Relaxed structures: ScAlO3

In ScAlO3, one Al atom in 8 was replaced by P, Ni or Te. All runs used one cell of 40 atoms, in which the atoms and the lattice relaxed.

P substituting for Al in ScAlO3 (Pnma), 1 in 8, relaxed in HSE06:
40
Lattice="-5.2835 0.0376 -4.9577 5.2753 -0.0087 -4.949 0.032 -7.2993 0.0212" pbc="T T T"
Al 0.047 -3.662 -9.817
O 0.365 -2.062 -9.099
O -1.053 -6.749 -8.491
O -1.044 -4.174 -8.351
Sc 0.466 -5.493 -7.496
Al -2.615 -3.593 -7.359
Sc -0.338 -1.833 -7.275
O -2.888 -5.458 -6.831
O 2.443 -5.455 -6.781
O 1.053 -3.203 -6.457
O 1.022 -0.393 -6.517
O -1.584 -0.33 -5.966
O -1.628 -3.091 -5.894
O 3.672 -3.247 -5.845
O 3.607 -0.415 -5.826
O -0.202 -5.409 -5.538
Sc 2.251 -1.922 -5.064
P 4.973 -7.159 -4.98
Al -0.068 -3.6 -4.98
Sc -3.157 -1.483 -5.008
Al 0.057 -7.259 -4.946
Sc -2.235 -5.509 -4.859
Sc 2.902 -5.275 -4.816
O 0.253 -1.79 -4.41
O -3.394 -6.87 -3.95
O 1.644 -6.74 -4.036
O 1.588 -3.993 -3.959
O -3.678 -4.275 -3.945
O -0.907 -6.82 -3.373
O -1.013 -4.059 -3.43
O 2.985 -1.839 -3.167
O -2.332 -1.809 -3.008
Sc 0.429 -5.415 -2.638
Al 2.629 -0.023 -2.555
Al -2.618 -3.63 -2.507
Al -2.537 -7.27 -2.443
Sc -0.276 -1.927 -2.425
O 1.152 -0.665 -1.787
O 0.991 -3.328 -1.503
O -0.338 -5.57 -0.625

P substituting for Al in ScAlO3 (Pnma), 1 in 8, relaxed in PBEsol:
40
Lattice="-5.2781 0.0285 -4.9463 5.2752 0.0005 -4.9432 0.0195 -7.2755 0.0213" pbc="T T T"
Al 0.032 -3.638 -9.814
O 0.345 -2.012 -9.095
O -1.06 -6.717 -8.456
O -1.035 -4.142 -8.324
Sc 0.461 -5.462 -7.495
Al -2.621 -3.588 -7.352
Sc -0.343 -1.837 -7.262
O -2.892 -5.435 -6.813
O 2.436 -5.439 -6.761
O 1.023 -0.412 -6.509
O 1.048 -3.195 -6.45
O -1.634 -3.09 -5.863
O -1.596 -0.356 -5.944
O 3.668 -3.212 -5.838
O 3.627 -0.432 -5.838
O -0.213 -5.406 -5.539
Sc 2.245 -1.885 -5.057
P 5.024 -7.152 -4.966
Al -0.054 -3.602 -4.956
Sc -3.122 -1.585 -5.029
Al 0.037 -7.242 -4.947
Sc -2.244 -5.492 -4.842
Sc 2.919 -5.286 -4.8
O 0.251 -1.79 -4.389
O 1.641 -6.738 -4.043
O 1.586 -4.002 -3.953
O -3.442 -6.827 -3.95
O -3.67 -4.232 -3.946
O -0.933 -6.811 -3.377
O -1.006 -4.065 -3.405
O 2.961 -1.826 -3.149
O -2.344 -1.812 -3.037
Sc 0.42 -5.435 -2.631
Al -2.614 -3.627 -2.49
Al 2.633 -0.013 -2.542
Al -2.564 -7.258 -2.448
Sc -0.3 -1.886 -2.411
O 1.11 -0.594 -1.772
O 1.014 -3.242 -1.482
O -0.328 -5.519 -0.632

P substituting for Al in ScAlO3 (Pnma), 1 in 8, relaxed in r2SCAN:
40
Lattice="-5.2931 0.0367 -4.9587 5.29 -0.0042 -4.9555 0.0284 -7.2908 0.0239" pbc="T T T"
Al 0.044 -3.651 -9.827
O 0.36 -2.046 -9.103
O -1.06 -6.733 -8.49
O -1.041 -4.154 -8.349
Sc 0.471 -5.477 -7.5
Al -2.622 -3.588 -7.362
Sc -0.338 -1.838 -7.278
O -2.89 -5.445 -6.838
O 2.457 -5.449 -6.788
O 1.057 -3.209 -6.461
O 1.029 -0.395 -6.526
O -1.587 -0.334 -5.97
O -1.633 -3.097 -5.886
O 3.683 -3.233 -5.849
O 3.623 -0.411 -5.841
O -0.197 -5.409 -5.536
Sc 2.254 -1.904 -5.068
Al 0.051 -7.253 -4.954
P 4.992 -7.148 -4.979
Al -0.062 -3.6 -4.973
Sc -3.159 -1.52 -5.026
Sc -2.243 -5.5 -4.86
Sc 2.911 -5.273 -4.818
O 0.249 -1.79 -4.415
O -3.408 -6.857 -3.954
O 1.651 -6.747 -4.048
O 1.59 -3.992 -3.957
O -3.683 -4.254 -3.947
O -0.913 -6.829 -3.374
O -1.011 -4.059 -3.421
O 2.982 -1.833 -3.162
O -2.346 -1.811 -3.015
Sc 0.429 -5.431 -2.637
Al 2.643 -0.018 -2.557
Al -2.618 -3.628 -2.503
Al -2.552 -7.269 -2.448
Sc -0.284 -1.902 -2.423
O 1.146 -0.628 -1.795
O 1.008 -3.287 -1.487
O -0.333 -5.546 -0.622

P substituting for Al in ScAlO3 (Pnma), 1 in 8, relaxed in r2SCAN+rVV10:
40
Lattice="-5.282 0.0296 -4.9501 5.2797 0.0025 -4.9476 0.019 -7.2613 0.0237" pbc="T T T"
Al 0.037 -3.634 -9.811
O 0.345 -2.033 -9.08
O -1.057 -6.718 -8.473
O -1.042 -4.14 -8.331
Sc 0.467 -5.456 -7.492
Al -2.624 -3.576 -7.349
Sc -0.345 -1.833 -7.256
O -2.886 -5.424 -6.831
O 2.452 -5.426 -6.776
O 1.028 -0.394 -6.517
O 1.052 -3.199 -6.45
O -1.59 -0.337 -5.958
O -1.637 -3.093 -5.868
O 3.672 -3.215 -5.837
O 3.627 -0.414 -5.838
O -0.201 -5.391 -5.527
Sc 2.245 -1.885 -5.058
P 4.99 -7.125 -4.971
Al -0.061 -3.59 -4.96
Sc -3.165 -1.523 -5.021
Al 0.04 -7.224 -4.949
Sc -2.242 -5.474 -4.854
Sc 2.906 -5.251 -4.81
O 0.242 -1.782 -4.411
O 1.648 -6.727 -4.054
O -3.42 -6.822 -3.946
O -3.677 -4.233 -3.943
O 1.58 -3.976 -3.949
O -0.924 -6.807 -3.374
O -1.009 -4.046 -3.408
O 2.966 -1.824 -3.15
O -2.35 -1.806 -3.017
Sc 0.423 -5.424 -2.628
Al 2.641 -0.014 -2.556
Al -2.617 -3.617 -2.497
Al -2.558 -7.242 -2.445
Sc -0.294 -1.886 -2.423
O 1.127 -0.595 -1.806
O 1.007 -3.253 -1.478
O -0.329 -5.524 -0.619

Ni substituting for Al in ScAlO3 (Pnma), 1 in 8, spin-polarized, relaxed in HSE06:
40
Lattice="-5.2413 0.0113 -4.9354 5.2001 0.0239 -4.8914 -0.0087 -7.2469 0.0259" pbc="T T T"
O 0.223 -1.839 -9.173
O -1.043 -6.75 -8.31
O -1.064 -4.056 -8.303
Sc 0.347 -5.397 -7.478
Sc -0.392 -1.799 -7.237
O -2.88 -5.425 -6.775
O 2.335 -5.403 -6.739
O 0.987 -3.151 -6.409
O 0.988 -0.434 -6.421
O -1.623 -3.148 -5.85
O -1.619 -0.42 -5.872
O 3.6 -3.121 -5.834
O 3.563 -0.432 -5.848
O -0.259 -5.416 -5.497
Sc -3.008 -1.786 -5.02
Sc 2.216 -1.787 -4.997
Al -0.025 -3.606 -4.9
Al -0.021 0.018 -4.913
Sc -2.266 -5.425 -4.804
Sc 2.958 -5.426 -4.781
O 0.209 -1.796 -4.303
O -3.613 -6.78 -3.953
O -3.65 -4.091 -3.967
O 1.573 -4.063 -3.951
O 1.569 -6.792 -3.929
O -1.038 -6.777 -3.38
O -1.037 -4.06 -3.392
O -2.385 -1.808 -3.062
O 2.83 -1.786 -3.026
Sc 0.342 -5.413 -2.564
Al -2.625 -3.618 -2.455
Al -2.621 0.006 -2.468
Al 2.596 -3.611 -2.433
Al 2.6 0.012 -2.446
Sc -0.397 -1.814 -2.323
O 1.014 -3.155 -1.498
O 0.993 -0.462 -1.49
O -0.273 -5.372 -0.628
Al -0.004 -3.623 0.013
Ni 0 0 0

Ni substituting for Al in ScAlO3 (Pnma), 1 in 8, spin-polarized, relaxed in PBEsol:
40
Lattice="-5.2518 0.008 -4.9321 5.2086 0.0284 -4.8861 -0.0141 -7.2372 0.0268" pbc="T T T"
O 0.221 -1.828 -9.155
O -1.052 -6.739 -8.29
O -1.065 -4.054 -8.291
Sc 0.347 -5.396 -7.479
Sc -0.402 -1.792 -7.224
O -2.89 -5.417 -6.766
O 2.332 -5.393 -6.726
O 0.983 -3.139 -6.407
O 0.985 -0.433 -6.422
O -1.625 -0.42 -5.861
O -1.635 -3.141 -5.837
O 3.603 -3.115 -5.821
O 3.559 -0.433 -5.833
O -0.265 -5.408 -5.5
Sc -3.024 -1.777 -5.018
Sc 2.211 -1.786 -4.99
Al -0.029 -3.6 -4.896
Al -0.022 0.018 -4.909
Sc -2.268 -5.415 -4.801
Sc 2.967 -5.424 -4.773
O 0.207 -1.792 -4.291
O -3.616 -6.768 -3.958
O -3.66 -4.086 -3.97
O 1.577 -4.06 -3.954
O 1.567 -6.78 -3.93
O -1.043 -6.768 -3.369
O -1.041 -4.062 -3.384
O -2.39 -1.808 -3.065
O 2.832 -1.784 -3.026
Sc 0.344 -5.409 -2.567
Al -2.633 -3.615 -2.453
Al -2.626 0.004 -2.466
Al 2.597 -3.604 -2.43
Al 2.604 0.014 -2.443
Sc -0.404 -1.805 -2.313
O 1.007 -3.147 -1.501
O 0.995 -0.462 -1.501
O -0.278 -5.372 -0.637
Al -0.007 -3.619 0.013
Ni 0 0 0

Ni substituting for Al in ScAlO3 (Pnma), 1 in 8, spin-polarized, relaxed in r2SCAN:
40
Lattice="-5.2584 0.0082 -4.9439 5.2136 0.0247 -4.8962 -0.0114 -7.2426 0.0243" pbc="T T T"
O 0.215 -1.837 -9.187
O -1.054 -6.752 -8.314
O -1.069 -4.052 -8.314
Sc 0.346 -5.399 -7.488
Sc -0.399 -1.797 -7.246
O -2.887 -5.424 -6.791
O 2.343 -5.399 -6.751
O 0.986 -3.153 -6.42
O 0.985 -0.427 -6.434
O -1.633 -3.153 -5.857
O -1.626 -0.416 -5.878
O 3.559 -0.43 -5.853
O 3.608 -3.126 -5.838
O -0.258 -5.414 -5.502
Sc -3.021 -1.784 -5.026
Sc 2.217 -1.789 -4.999
Al -0.028 -3.605 -4.908
Al -0.022 0.016 -4.92
Sc -2.273 -5.421 -4.817
Sc 2.965 -5.426 -4.79
O 0.202 -1.796 -4.314
O -3.616 -6.78 -3.963
O -3.664 -4.083 -3.977
O 1.577 -4.056 -3.959
O 1.57 -6.793 -3.937
O -1.041 -6.783 -3.381
O -1.042 -4.057 -3.396
O -2.399 -1.81 -3.064
O 2.831 -1.786 -3.025
Sc 0.342 -5.413 -2.569
Al -2.635 -3.617 -2.46
Al -2.629 0.004 -2.472
Al 2.601 -3.609 -2.436
Al 2.607 0.012 -2.448
Sc -0.402 -1.811 -2.327
O 1.013 -3.158 -1.502
O 0.998 -0.458 -1.502
O -0.271 -5.372 -0.629
Al -0.006 -3.621 0.012
Ni 0 0 0

Ni substituting for Al in ScAlO3 (Pnma), 1 in 8, spin-polarized, relaxed in r2SCAN+rVV10:
40
Lattice="-5.2499 0.0087 -4.9321 5.2067 0.0245 -4.8861 -0.011 -7.222 0.0245" pbc="T T T"
O 0.213 -1.833 -9.168
O -1.05 -6.736 -8.291
O -1.065 -4.038 -8.292
Sc 0.349 -5.383 -7.471
Sc -0.398 -1.792 -7.231
O -2.88 -5.407 -6.777
O 2.344 -5.384 -6.739
O 0.984 -3.147 -6.409
O 0.985 -0.424 -6.422
O -1.624 -0.413 -5.862
O -1.631 -3.147 -5.839
O 3.602 -3.12 -5.823
O 3.558 -0.427 -5.836
O -0.253 -5.399 -5.488
Sc -3.019 -1.779 -5.014
Sc 2.213 -1.786 -4.987
Al -0.027 -3.594 -4.897
Al -0.022 0.017 -4.909
Sc -2.267 -5.403 -4.806
Sc 2.965 -5.41 -4.78
O 0.199 -1.79 -4.306
O -3.612 -6.762 -3.958
O -3.656 -4.069 -3.971
O 1.577 -4.042 -3.955
O 1.569 -6.776 -3.931
O -1.039 -6.765 -3.371
O -1.038 -4.042 -3.385
O -2.398 -1.805 -3.055
O 2.826 -1.782 -3.017
Sc 0.344 -5.397 -2.562
Al -2.63 -3.607 -2.454
Al -2.625 0.004 -2.466
Al 2.598 -3.599 -2.431
Al 2.603 0.012 -2.443
Sc -0.403 -1.805 -2.323
O 1.011 -3.151 -1.502
O 0.995 -0.453 -1.503
O -0.267 -5.356 -0.626
Al -0.005 -3.611 0.012
Ni 0 0 0

Te substituting for Al in ScAlO3 (Pnma), 1 in 8, spin-polarized, relaxed in HSE06:
40
Lattice="-5.2533 0.0534 -4.9232 5.2557 -0.1293 -4.9251 0.1258 -7.6164 -0.0539" pbc="T T T"
O 0.504 -2.268 -9.188
O -1.071 -6.82 -8.309
O -0.989 -4.257 -8.329
Sc 0.441 -5.622 -7.477
Sc -0.283 -2.033 -7.303
O 2.437 -5.764 -6.759
O -2.887 -5.748 -6.738
O 1.091 -3.429 -6.459
O 1.028 -0.594 -6.462
O 3.55 -0.698 -5.963
O -1.516 -3.388 -5.919
O 3.707 -3.342 -5.925
O -1.545 -0.539 -5.895
O -0.157 -5.713 -5.536
Sc -2.854 -2.021 -5.114
Sc 2.276 -2.034 -5.084
Al 0.064 -3.846 -4.951
Al 0.001 -0.038 -4.924
Sc -2.148 -5.658 -4.818
Sc 2.982 -5.671 -4.788
O 0.285 -1.979 -4.366
O 1.673 -7.153 -4.007
O -3.578 -4.35 -3.977
O 1.644 -4.304 -3.983
O -3.422 -6.994 -3.939
O -0.9 -7.099 -3.44
O -0.962 -4.263 -3.443
O 3.016 -1.945 -3.164
O -2.308 -1.928 -3.144
Sc 0.411 -5.659 -2.599
Al 2.691 -3.873 -2.49
Al -2.564 -3.782 -2.489
Al 2.628 -0.065 -2.463
Al -2.627 0.027 -2.462
Sc -0.313 -2.071 -2.425
O 1.117 -3.435 -1.573
O 1.199 -0.872 -1.593
O -0.376 -5.424 -0.714
Al 0.063 -3.808 -0.027
Te 0 0 0

Te substituting for Al in ScAlO3 (Pnma), 1 in 8, spin-polarized, relaxed in PBEsol:
40
Lattice="-5.2612 0.0252 -4.9188 5.2828 -0.1353 -4.9419 0.1113 -7.5559 -0.0811" pbc="T T T"
O 0.495 -2.234 -9.239
O -1.084 -6.78 -8.312
O -0.963 -4.24 -8.342
Sc 0.456 -5.615 -7.507
Sc -0.287 -2.026 -7.32
O 2.462 -5.75 -6.792
O -2.89 -5.725 -6.756
O 1.095 -3.42 -6.489
O 1.041 -0.599 -6.477
O 3.576 -0.742 -5.976
O -1.527 -3.401 -5.924
O 3.717 -3.365 -5.94
O -1.543 -0.574 -5.897
O -0.152 -5.694 -5.566
Sc -2.86 -2.04 -5.123
Sc 2.278 -2.049 -5.098
Al 0.066 -3.833 -4.971
Al 0.011 -0.055 -4.93
Sc -2.145 -5.617 -4.844
Sc 2.993 -5.626 -4.819
O 0.284 -1.972 -4.376
O 1.676 -7.092 -4.045
O -3.443 -6.924 -3.966
O -3.584 -4.301 -4.002
O 1.659 -4.265 -4.018
O -0.908 -7.067 -3.465
O -0.962 -4.246 -3.453
O 3.023 -1.941 -3.186
O -2.33 -1.916 -3.15
Sc 0.419 -5.64 -2.621
Al -2.575 -3.765 -2.5
Al 2.697 -3.846 -2.512
Al 2.641 -0.068 -2.471
Al -2.631 0.013 -2.459
Sc -0.323 -2.051 -2.435
O 1.095 -3.426 -1.6
O 1.217 -0.886 -1.63
O -0.363 -5.432 -0.702
Al 0.056 -3.778 -0.041
Te 0 0 0

Te substituting for Al in ScAlO3 (Pnma), 1 in 8, spin-polarized, relaxed in r2SCAN:
40
Lattice="-5.2653 0.0368 -4.9259 5.2847 -0.1356 -4.9465 0.1195 -7.5845 -0.0722" pbc="T T T"
O 0.504 -2.255 -9.244
O -0.972 -4.245 -8.353
O -1.08 -6.802 -8.319
Sc 0.454 -5.622 -7.505
Sc -0.278 -2.031 -7.332
O 2.469 -5.76 -6.8
O -2.887 -5.738 -6.765
O 1.101 -3.433 -6.488
O 1.039 -0.589 -6.486
O 3.568 -0.715 -5.978
O -1.52 -3.404 -5.933
O 3.726 -3.362 -5.95
O -1.543 -0.552 -5.903
O -0.143 -5.706 -5.556
Sc -2.856 -2.032 -5.126
Sc 2.286 -2.045 -5.1
Al 0.069 -3.842 -4.972
Al 0.01 -0.049 -4.936
Sc 2.995 -5.652 -4.818
Sc -2.147 -5.638 -4.845
O 0.282 -1.977 -4.388
O 1.682 -7.131 -4.041
O -3.429 -6.969 -3.967
O -3.587 -4.321 -3.995
O 1.659 -4.279 -4.011
O -0.9 -7.094 -3.458
O -0.962 -4.251 -3.457
O 3.025 -1.945 -3.179
O -2.33 -1.923 -3.145
Sc 0.417 -5.653 -2.613
Al 2.702 -3.86 -2.509
Al -2.573 -3.774 -2.499
Al 2.642 -0.068 -2.473
Al -2.633 0.018 -2.463
Sc -0.315 -2.061 -2.439
O 1.111 -3.438 -1.592
O 1.219 -0.881 -1.625
O -0.365 -5.429 -0.701
Al 0.06 -3.792 -0.036
Te 0 0 0

Te substituting for Al in ScAlO3 (Pnma), 1 in 8, spin-polarized, relaxed in r2SCAN+rVV10:
40
Lattice="-5.2631 0.0366 -4.9185 5.283 -0.1346 -4.9395 0.1192 -7.546 -0.0718" pbc="T T T"
O 0.506 -2.24 -9.23
O -1.078 -6.766 -8.301
O -0.968 -4.22 -8.337
Sc 0.458 -5.597 -7.491
Sc -0.281 -2.019 -7.321
O -2.883 -5.709 -6.759
O 2.472 -5.734 -6.796
O 1.099 -3.419 -6.482
O 1.032 -0.577 -6.484
O 3.559 -0.702 -5.96
O -1.521 -3.391 -5.921
O 3.723 -3.344 -5.935
O -1.546 -0.544 -5.89
O -0.138 -5.679 -5.542
Sc -2.857 -2.02 -5.115
Sc 2.281 -2.033 -5.088
Al 0.07 -3.822 -4.965
Al 0.01 -0.049 -4.929
Sc -2.142 -5.611 -4.841
Sc 2.996 -5.624 -4.814
O 0.277 -1.965 -4.387
O 1.685 -7.1 -4.04
O -3.42 -6.942 -3.97
O -3.584 -4.3 -3.994
O 1.66 -4.253 -4.009
O -0.893 -7.067 -3.446
O -0.96 -4.225 -3.448
O 3.022 -1.935 -3.171
O -2.333 -1.91 -3.134
Sc 0.42 -5.625 -2.608
Al -2.572 -3.755 -2.495
Al 2.701 -3.84 -2.506
Al 2.641 -0.067 -2.47
Al -2.632 0.018 -2.459
Sc -0.319 -2.047 -2.438
O 1.107 -3.424 -1.592
O 1.217 -0.878 -1.629
O -0.367 -5.404 -0.7
Al 0.06 -3.773 -0.036
Te 0 0 0
